Relaxed structures: C13H6S12

Hydrostatic pressure was applied to C13H6S12. The atoms and the lattice relaxed at each pressure.

C13H6S12 (P-1), relaxed in HSE06+D3 (VASP):
{"group": "P-1", "cell": {"a": 6.547, "b": 9.397, "c": 17.392, "alpha": 93.0, "beta": 99.07, "gamma": 109.9}, "sites": [["C", "2i", 0.0008, 0.3193, 0.1724], ["C", "2i", 0.047, 0.9771, 0.6406], ["C", "2i", 0.0836, 0.1187, 0.4224], ["C", "2i", 0.1519, 0.8611, 0.9535], ["C", "2i", 0.1624, 0.2672, 0.161], ["C", "2i", 0.169, 0.1367, 0.7743], ["C", "2i", 0.2486, 0.3302, 0.5361], ["C", "2i", 0.2934, 0.4185, 0.2951], ["C", "2i", 0.3295, 0.0799, 0.7672], ["C", "2i", 0.3847, 0.6757, 0.1436], ["C", "2i", 0.4092, 0.275, 0.5289], ["C", "2i", 0.4252, 0.5125, 0.3585], ["C", "2i", 0.4462, 0.3592, 0.8961], ["H", "2i", 0.2083, 0.8733, 0.0166], ["H", "2i", 0.221, 0.6243, 0.1066], ["H", "2i", 0.2348, 0.9666, 0.9298], ["H", "2i", 0.3779, 0.6307, 0.2], ["H", "2i", 0.4627, 0.4781, 0.8921], ["H", "2i", 0.47, 0.3416, 0.9579], ["S", "2i", 0.0063, 0.7576, 0.5246], ["S", "2i", 0.0204, 0.4081, 0.2643], ["S", "2i", 0.0336, 0.8916, 0.309], ["S", "2i", 0.143, 0.1825, 0.0675], ["S", "2i", 0.1577, 0.2434, 0.8565], ["S", "2i", 0.2108, 0.7068, 0.9072], ["S", "2i", 0.3101, 0.4861, 0.6046], ["S", "2i", 0.3171, 0.9888, 0.6759], ["S", "2i", 0.3354, 0.6363, 0.411], ["S", "2i", 0.3483, 0.1196, 0.4602], ["S", "2i", 0.3746, 0.2928, 0.2399], ["S", "2i", 0.435, 0.8771, 0.1619]]}

C13H6S12 (P-1), relaxed in rVV10 (our DFT code):
{"group": "P-1", "cell": {"a": 6.357, "b": 9.101, "c": 17.246, "alpha": 91.53, "beta": 98.17, "gamma": 109.45}, "sites": [["C", "2i", 0.0086, 0.6833, 0.8264], ["C", "2i", 0.0513, 0.9818, 0.6429], ["C", "2i", 0.0813, 0.1154, 0.4196], ["C", "2i", 0.158, 0.8624, 0.9545], ["C", "2i", 0.1618, 0.2653, 0.1611], ["C", "2i", 0.172, 0.1389, 0.7789], ["C", "2i", 0.2454, 0.3285, 0.5347], ["C", "2i", 0.2903, 0.4168, 0.2966], ["C", "2i", 0.3389, 0.0796, 0.7706], ["C", "2i", 0.3669, 0.6696, 0.1411], ["C", "2i", 0.413, 0.2714, 0.5271], ["C", "2i", 0.4229, 0.5128, 0.3594], ["C", "2i", 0.4591, 0.365, 0.9008], ["H", "2i", 0.1981, 0.6192, 0.1056], ["H", "2i", 0.2131, 0.8697, 0.0179], ["H", "2i", 0.2416, 0.9736, 0.9303], ["H", "2i", 0.3622, 0.6221, 0.1988], ["H", "2i", 0.4734, 0.4881, 0.8964], ["H", "2i", 0.4818, 0.343, 0.9632], ["S", "2i", 0.0051, 0.4046, 0.2669], ["S", "2i", 0.0158, 0.7563, 0.5271], ["S", "2i", 0.0361, 0.8838, 0.3051], ["S", "2i", 0.1497, 0.1837, 0.0658], ["S", "2i", 0.1583, 0.2468, 0.8627], ["S", "2i", 0.228, 0.7062, 0.9057], ["S", "2i", 0.3019, 0.4867, 0.6041], ["S", "2i", 0.3252, 0.6418, 0.4118], ["S", "2i", 0.332, 0.992, 0.677], ["S", "2i", 0.3568, 0.1149, 0.4565], ["S", "2i", 0.3822, 0.2896, 0.2402], ["S", "2i", 0.4178, 0.8807, 0.1591]]}

C13H6S12 (P-1), relaxed in r2SCAN+D3(BJ) (our DFT code):
{"group": "P-1", "cell": {"a": 6.409, "b": 9.185, "c": 17.086, "alpha": 91.52, "beta": 98.21, "gamma": 109.94}, "sites": [["C", "2i", 0.0026, 0.6846, 0.8266], ["C", "2i", 0.0486, 0.9801, 0.6406], ["C", "2i", 0.083, 0.1171, 0.4221], ["C", "2i", 0.151, 0.8616, 0.9547], ["C", "2i", 0.1653, 0.2648, 0.161], ["C", "2i", 0.1679, 0.1372, 0.7761], ["C", "2i", 0.246, 0.3302, 0.5359], ["C", "2i", 0.2924, 0.4139, 0.2965], ["C", "2i", 0.3329, 0.0794, 0.7681], ["C", "2i", 0.377, 0.6717, 0.1442], ["C", "2i", 0.4124, 0.2754, 0.5281], ["C", "2i", 0.4247, 0.51, 0.3593], ["C", "2i", 0.4511, 0.3615, 0.8979], ["H", "2i", 0.205, 0.8694, 0.0185], ["H", "2i", 0.2101, 0.6203, 0.1086], ["H", "2i", 0.2347, 0.9713, 0.9305], ["H", "2i", 0.3729, 0.6252, 0.2021], ["H", "2i", 0.4662, 0.483, 0.8936], ["H", "2i", 0.4739, 0.3396, 0.9603], ["S", "2i", 0.012, 0.4012, 0.2668], ["S", "2i", 0.013, 0.7585, 0.5244], ["S", "2i", 0.0374, 0.8878, 0.308], ["S", "2i", 0.1516, 0.184, 0.0657], ["S", "2i", 0.1552, 0.2441, 0.8595], ["S", "2i", 0.2177, 0.7077, 0.9064], ["S", "2i", 0.3031, 0.4867, 0.6049], ["S", "2i", 0.3254, 0.9926, 0.6747], ["S", "2i", 0.3287, 0.6357, 0.4117], ["S", "2i", 0.3548, 0.1189, 0.459], ["S", "2i", 0.3817, 0.2892, 0.2403], ["S", "2i", 0.4272, 0.879, 0.1614]]}

C13H6S12 (P-1), relaxed in r2SCAN+D4 (our DFT code):
{"group": "P-1", "cell": {"a": 6.421, "b": 9.245, "c": 17.11, "alpha": 91.7, "beta": 98.22, "gamma": 110.05}, "sites": [["C", "2i", 0.0014, 0.6852, 0.8269], ["C", "2i", 0.0485, 0.9799, 0.6396], ["C", "2i", 0.083, 0.1174, 0.4229], ["C", "2i", 0.1502, 0.8619, 0.9549], ["C", "2i", 0.166, 0.2644, 0.1608], ["C", "2i", 0.1672, 0.1366, 0.775], ["C", "2i", 0.2461, 0.3309, 0.5362], ["C", "2i", 0.2928, 0.4128, 0.2964], ["C", "2i", 0.3318, 0.0791, 0.7673], ["C", "2i", 0.3778, 0.673, 0.1449], ["C", "2i", 0.4121, 0.2765, 0.5287], ["C", "2i", 0.425, 0.5088, 0.3592], ["C", "2i", 0.4502, 0.3608, 0.8967], ["H", "2i", 0.2041, 0.87, 0.0185], ["H", "2i", 0.2114, 0.6219, 0.1089], ["H", "2i", 0.234, 0.9708, 0.9307], ["H", "2i", 0.3724, 0.627, 0.2027], ["H", "2i", 0.4655, 0.4814, 0.892], ["H", "2i", 0.4727, 0.3402, 0.9592], ["S", "2i", 0.0129, 0.4, 0.2666], ["S", "2i", 0.013, 0.7585, 0.524], ["S", "2i", 0.037, 0.8883, 0.3093], ["S", "2i", 0.1521, 0.1837, 0.0657], ["S", "2i", 0.1546, 0.2432, 0.8584], ["S", "2i", 0.2161, 0.7084, 0.9066], ["S", "2i", 0.3033, 0.4875, 0.6047], ["S", "2i", 0.3248, 0.9925, 0.674], ["S", "2i", 0.3291, 0.634, 0.4112], ["S", "2i", 0.3543, 0.1198, 0.4601], ["S", "2i", 0.3814, 0.2885, 0.2403], ["S", "2i", 0.4293, 0.8793, 0.1619]]}

C13H6S12 (P-1), at 0.5 GPa, relaxed in HSE06+D3 (VASP):
{"group": "P-1", "cell": {"a": 6.431, "b": 9.052, "c": 17.335, "alpha": 92.54, "beta": 98.71, "gamma": 109.36}, "sites": [["C", "2i", 0.0021, 0.3251, 0.1747], ["C", "2i", 0.0447, 0.981, 0.6479], ["C", "2i", 0.0863, 0.1146, 0.4154], ["C", "2i", 0.146, 0.8579, 0.9515], ["C", "2i", 0.1674, 0.271, 0.1637], ["C", "2i", 0.1684, 0.141, 0.7821], ["C", "2i", 0.2473, 0.3231, 0.5323], ["C", "2i", 0.2965, 0.4285, 0.2968], ["C", "2i", 0.331, 0.0814, 0.7737], ["C", "2i", 0.3801, 0.6713, 0.1367], ["C", "2i", 0.4108, 0.2656, 0.5242], ["C", "2i", 0.4273, 0.5229, 0.3606], ["C", "2i", 0.4491, 0.3637, 0.9045], ["H", "2i", 0.1994, 0.8676, 0.0147], ["H", "2i", 0.2142, 0.6201, 0.1003], ["H", "2i", 0.2316, 0.968, 0.9286], ["H", "2i", 0.3743, 0.6224, 0.1929], ["H", "2i", 0.4671, 0.4876, 0.9022], ["H", "2i", 0.4721, 0.341, 0.9659], ["S", "2i", 0.0065, 0.759, 0.5306], ["S", "2i", 0.0201, 0.4189, 0.2657], ["S", "2i", 0.0378, 0.8849, 0.3], ["S", "2i", 0.1523, 0.1852, 0.0703], ["S", "2i", 0.1573, 0.2494, 0.865], ["S", "2i", 0.2097, 0.6998, 0.905], ["S", "2i", 0.3053, 0.4785, 0.6031], ["S", "2i", 0.3181, 0.9902, 0.6818], ["S", "2i", 0.3338, 0.6489, 0.4142], ["S", "2i", 0.3543, 0.1128, 0.452], ["S", "2i", 0.3833, 0.2995, 0.242], ["S", "2i", 0.4305, 0.879, 0.1565]]}

C13H6S12 (P-1), at 0.5 GPa, relaxed in rVV10 (our DFT code):
{"group": "P-1", "cell": {"a": 6.312, "b": 8.761, "c": 17.389, "alpha": 91.28, "beta": 98.39, "gamma": 109.07}, "sites": [["C", "2i", 0.0066, 0.6779, 0.8224], ["C", "2i", 0.046, 0.987, 0.6529], ["C", "2i", 0.0873, 0.1098, 0.4099], ["C", "2i", 0.1528, 0.8605, 0.9505], ["C", "2i", 0.1658, 0.2689, 0.1657], ["C", "2i", 0.1732, 0.1455, 0.7885], ["C", "2i", 0.2436, 0.3155, 0.53], ["C", "2i", 0.2962, 0.432, 0.2988], ["C", "2i", 0.34, 0.0836, 0.7786], ["C", "2i", 0.3626, 0.663, 0.1323], ["C", "2i", 0.4133, 0.2572, 0.5215], ["C", "2i", 0.4266, 0.5279, 0.3624], ["C", "2i", 0.4653, 0.3683, 0.9121], ["H", "2i", 0.1915, 0.6117, 0.0979], ["H", "2i", 0.2046, 0.8644, 0.0135], ["H", "2i", 0.2387, 0.9773, 0.9283], ["H", "2i", 0.3631, 0.6106, 0.1889], ["H", "2i", 0.4851, 0.4977, 0.9136], ["H", "2i", 0.4867, 0.3338, 0.9722], ["S", "2i", 0.009, 0.4193, 0.2684], ["S", "2i", 0.0127, 0.7611, 0.5354], ["S", "2i", 0.0407, 0.8762, 0.2932], ["S", "2i", 0.1559, 0.1852, 0.0713], ["S", "2i", 0.1619, 0.2579, 0.8716], ["S", "2i", 0.2261, 0.7008, 0.9015], ["S", "2i", 0.2968, 0.4735, 0.6014], ["S", "2i", 0.3252, 0.6566, 0.4166], ["S", "2i", 0.3286, 0.9953, 0.6851], ["S", "2i", 0.3649, 0.1078, 0.4459], ["S", "2i", 0.3917, 0.3006, 0.2435], ["S", "2i", 0.4127, 0.8804, 0.153]]}

C13H6S12 (P-1), at 0.5 GPa, relaxed in r2SCAN+D3(BJ) (our DFT code):
{"group": "P-1", "cell": {"a": 6.346, "b": 8.763, "c": 17.261, "alpha": 91.12, "beta": 98.63, "gamma": 109.36}, "sites": [["C", "2i", 0.0035, 0.6781, 0.8218], ["C", "2i", 0.0432, 0.9844, 0.6533], ["C", "2i", 0.0894, 0.1119, 0.4098], ["C", "2i", 0.15, 0.8605, 0.9493], ["C", "2i", 0.1673, 0.2697, 0.1662], ["C", "2i", 0.1722, 0.1452, 0.7879], ["C", "2i", 0.2441, 0.3154, 0.53], ["C", "2i", 0.2983, 0.4326, 0.2989], ["C", "2i", 0.3378, 0.0846, 0.7781], ["C", "2i", 0.3679, 0.6633, 0.133], ["C", "2i", 0.4133, 0.2595, 0.5209], ["C", "2i", 0.4285, 0.5282, 0.3627], ["C", "2i", 0.4615, 0.3658, 0.9118], ["H", "2i", 0.1986, 0.6115, 0.0983], ["H", "2i", 0.2026, 0.8654, 0.0125], ["H", "2i", 0.2341, 0.9765, 0.9268], ["H", "2i", 0.3691, 0.6099, 0.1893], ["H", "2i", 0.4825, 0.4947, 0.9144], ["H", "2i", 0.4828, 0.3292, 0.9715], ["S", "2i", 0.0102, 0.7633, 0.5347], ["S", "2i", 0.0151, 0.4196, 0.2686], ["S", "2i", 0.0423, 0.8808, 0.2932], ["S", "2i", 0.1547, 0.1862, 0.0721], ["S", "2i", 0.1625, 0.2579, 0.8704], ["S", "2i", 0.2211, 0.7023, 0.9009], ["S", "2i", 0.2969, 0.4703, 0.602], ["S", "2i", 0.3232, 0.9953, 0.6849], ["S", "2i", 0.3282, 0.6534, 0.4174], ["S", "2i", 0.3643, 0.1118, 0.4453], ["S", "2i", 0.3924, 0.3039, 0.2435], ["S", "2i", 0.4165, 0.8778, 0.154]]}

C13H6S12 (P-1), at 0.5 GPa, relaxed in r2SCAN+D4 (our DFT code):
{"group": "P-1", "cell": {"a": 6.36, "b": 8.893, "c": 17.171, "alpha": 91.47, "beta": 98.18, "gamma": 109.47}, "sites": [["C", "2i", 0.0003, 0.6773, 0.8249], ["C", "2i", 0.0455, 0.9823, 0.6479], ["C", "2i", 0.0866, 0.1145, 0.415], ["C", "2i", 0.1461, 0.8578, 0.9528], ["C", "2i", 0.1682, 0.1409, 0.7832], ["C", "2i", 0.1684, 0.2692, 0.1633], ["C", "2i", 0.2463, 0.3233, 0.5325], ["C", "2i", 0.2956, 0.4255, 0.2974], ["C", "2i", 0.3325, 0.0794, 0.7743], ["C", "2i", 0.3739, 0.6692, 0.1377], ["C", "2i", 0.4127, 0.2653, 0.5242], ["C", "2i", 0.4262, 0.5207, 0.3611], ["C", "2i", 0.4552, 0.366, 0.9052], ["H", "2i", 0.1973, 0.8637, 0.0163], ["H", "2i", 0.2058, 0.618, 0.1025], ["H", "2i", 0.2325, 0.9713, 0.9297], ["H", "2i", 0.3705, 0.6202, 0.195], ["H", "2i", 0.4736, 0.492, 0.9026], ["H", "2i", 0.4772, 0.3402, 0.9668], ["S", "2i", 0.0097, 0.7582, 0.5305], ["S", "2i", 0.0148, 0.4151, 0.267], ["S", "2i", 0.0389, 0.8817, 0.2997], ["S", "2i", 0.1571, 0.1862, 0.0687], ["S", "2i", 0.1573, 0.251, 0.8665], ["S", "2i", 0.2142, 0.6992, 0.9047], ["S", "2i", 0.3026, 0.4808, 0.603], ["S", "2i", 0.3228, 0.9913, 0.6809], ["S", "2i", 0.3287, 0.6479, 0.4149], ["S", "2i", 0.3584, 0.1122, 0.4513], ["S", "2i", 0.387, 0.2965, 0.2419], ["S", "2i", 0.4265, 0.8826, 0.1561]]}
